Crystal record: HfTiZnN (Cmcm)

The starting structure is a calculated one, made by putting other elements into a structure from the Materials Project or the Crystallography Open Database and relaxing it with the learned potential PET-OMat.

Method
Structure relaxed by r2SCAN in our DFT code. Also run on that structure: optB86b-vdW (VASP). Relaxed separately: the hybrid HSE06 (our DFT code) and the machine-learned potential PET-OMAD-S.

Computing times, on virtual CPUs of a shared AMD EPYC server
Method | k-points | One run
r2SCAN (our DFT code) | 12×9×12 | 2.1 min on 1 CPU
optB86b-vdW (VASP) | 12×9×12 | not given
r2SCAN+rVV10 (VASP) | 12×9×12 | not given
HSE06 (our DFT code) | 10×7×10 | 47 s on 12 CPUs
PET-OMAD-S | n/a | under 1 s on 1 CPU
PBEsol+DMFT (w2dynamics) | 12×8×12 | not given
One run is the wall time to compute the 8-atom cell from scratch, at fixed geometry with those k-points, plus any analysis of its bands, orbitals and charges, which differs between methods. DMFT's k-points and times are for primitive cells, which can have fewer atoms, and one run covers its bands and all the iterations of its loop.

HSE06 tends to make a metal's bands too wide and its moments too large, so a GGA is often nearer to measurement. The density of states is a broadened average over interpolated bands, and can be 20% or more from the value at the Fermi level itself.

Structure
{"space_group": "Cmcm (No. 63)", "abc_angstrom": [3.138, 16.708, 4.163], "angles": [90, 90, 90], "sites": [["N", "4c", 0, 0.2983, 0.25], ["Ti", "4c", 0, 0.7134, 0.25], ["Zn", "4c", 0, 0.5402, 0.25], ["Hf", "4c", 0, 0.1094, 0.75]]}

Stability
At 0 K, PBEsol in our DFT code finds no imaginary vibration at the zone centre.

Properties
Formation energy (eV/atom): r2SCAN gives −1.182, HSE06 gives −1.119, PET-OMAD-S gives −1.208
Volume per atom (Å³): r2SCAN gives 13.64, HSE06 gives 13.72, PET-OMAD-S gives 13.37
Bulk modulus (GPa): r2SCAN gives 169, PET-OMAD-S gives 148
Density of states within 0.4 eV of E_F (states/eV per atom): r2SCAN gives 0.41, HSE06 gives 0.32, optB86b-vdW gives 0.45
Shear modulus (GPa): r2SCAN gives 115, PET-OMAD-S gives 94
Debye temperature from elasticity (K): r2SCAN gives 486, PET-OMAD-S gives 437

It has no band gap in r2SCAN, and the states at the Fermi level are mainly Ti d and Hf d. It has none in HSE06 either. Dynamical mean-field theory (PBEsol+DMFT in w2dynamics; U = 4.6 eV and J = 0.57 eV on Ti d; a static U of 6 eV on N p) describes the paramagnet at 600 K. Such results depend on U and J, and some true Mott insulators stay metals. The paramagnet is a Fermi liquid. It has a mass enhancement of 1.1 and no large unscreened d moment.